Relaxed structures: Mo4SSe5Te2

A uniaxial stress strained Mo4SSe5Te2 along [010]. Positive strain is tensile. Indices refer to the conventional cell of the ordered crystal (Pm). On the hexagonal axes of the simpler crystal in which S and Se aren't told apart, [010] is of the type <11-20>. The atoms and the rest of the lattice relaxed, so that the only stress is the imposed one.

Mo4SSe5Te2 (Pm), -0.75% uniaxial strain along [010], relaxed in PBE+D3(BJ) (GPAW):
{"group": "Pm", "cell": {"a": 5.742, "b": 3.286, "c": 12.888, "beta": 90.01}, "sites": [["Mo", "1a", 0.6627, 0, 0.2638], ["Mo", "1a", 0.9998, 0, 0.7451], ["Mo", "1b", 0.1709, 0.5, 0.2638], ["Mo", "1b", 0.5001, 0.5, 0.7455], ["S", "1b", 0.4997, 0.5, 0.3791], ["Se", "1a", 0.6663, 0, 0.6157], ["Se", "1a", 0.6677, 0, 0.8744], ["Se", "1a", 0.9991, 0, 0.3913], ["Se", "1b", 0.1669, 0.5, 0.8743], ["Se", "1b", 0.1681, 0.5, 0.616], ["Te", "1a", 0.9989, 0, 0.1171], ["Te", "1b", 0.4998, 0.5, 0.1139]]}

Mo4SSe5Te2 (Pm), -1.5% uniaxial strain along [010], relaxed in PBE+D3(BJ) (GPAW):
{"group": "Pm", "cell": {"a": 5.751, "b": 3.261, "c": 12.905, "beta": 90.01}, "sites": [["Mo", "1a", 0.6626, 0, 0.7362], ["Mo", "1a", 0.9999, 0, 0.255], ["Mo", "1b", 0.1708, 0.5, 0.7361], ["Mo", "1b", 0.5002, 0.5, 0.2545], ["S", "1b", 0.4988, 0.5, 0.6207], ["Se", "1a", 0.6671, 0, 0.3844], ["Se", "1a", 0.6684, 0, 0.1255], ["Se", "1a", 0.9982, 0, 0.6086], ["Se", "1b", 0.1675, 0.5, 0.1256], ["Se", "1b", 0.1689, 0.5, 0.3841], ["Te", "1a", 0.9983, 0, 0.8831], ["Te", "1b", 0.4992, 0.5, 0.8862]]}

Mo4SSe5Te2 (Pm), -2.25% uniaxial strain along [010], relaxed in PBE+D3(BJ) (GPAW):
{"group": "Pm", "cell": {"a": 5.759, "b": 3.236, "c": 12.919, "beta": 90.01}, "sites": [["Mo", "1a", 0.0002, 0, 0.745], ["Mo", "1a", 0.6624, 0, 0.2638], ["Mo", "1b", 0.1706, 0.5, 0.2639], ["Mo", "1b", 0.5005, 0.5, 0.7455], ["S", "1b", 0.498, 0.5, 0.3794], ["Se", "1a", 0.6678, 0, 0.6155], ["Se", "1a", 0.6693, 0, 0.8746], ["Se", "1a", 0.9974, 0, 0.3915], ["Se", "1b", 0.1685, 0.5, 0.8745], ["Se", "1b", 0.1697, 0.5, 0.6157], ["Te", "1a", 0.9974, 0, 0.1168], ["Te", "1b", 0.4982, 0.5, 0.1137]]}

Mo4SSe5Te2 (Pm), -2.25% uniaxial strain along [010], other dimensions held, relaxed in PBE+D3(BJ) (GPAW):
{"group": "Pm", "cell": {"a": 5.734, "b": 3.236, "c": 12.871, "beta": 90.01}, "sites": [["Mo", "1a", 0.6627, 0, 0.2639], ["Mo", "1a", 0, 0, 0.745], ["Mo", "1b", 0.1707, 0.5, 0.264], ["Mo", "1b", 0.5003, 0.5, 0.7454], ["S", "1b", 0.4985, 0.5, 0.3802], ["Se", "1a", 0.6673, 0, 0.6148], ["Se", "1a", 0.6689, 0, 0.8751], ["Se", "1a", 0.9979, 0, 0.3922], ["Se", "1b", 0.168, 0.5, 0.8751], ["Se", "1b", 0.1693, 0.5, 0.6151], ["Te", "1a", 0.9979, 0, 0.1161], ["Te", "1b", 0.4987, 0.5, 0.1131]]}
